Relaxed structures: CoCuAl2

In CoCuAl2, every Cu atom was replaced by Ni, Ag or Pt. Each began in the structure of CoCuAl2, and the atoms and the lattice relaxed within its symmetry.

CoAgAl2 (P3m1), held on the lattice of CoCuAl2, spin-polarized, relaxed in PBEsol (VASP):
{"group": "P3m1", "cell": {"a": 2.715, "c": 24.449}, "sites": [["Ag", "1a", 0, 0, 0.5056], ["Ag", "1b", "1/3", "2/3", 0.4102], ["Ag", "1c", "2/3", "1/3", 0.9139], ["Al", "1a", 0, 0, 0.0015], ["Al", "1a", 0, 0, 0.3228], ["Al", "1a", 0, 0, 0.6826], ["Al", "1b", "1/3", "2/3", 0.0906], ["Al", "1c", "2/3", "1/3", 0.234], ["Al", "1c", "2/3", "1/3", 0.593], ["Co", "1a", 0, 0, 0.1623], ["Co", "1a", 0, 0, 0.8271], ["Co", "1b", "1/3", "2/3", 0.7565]]}
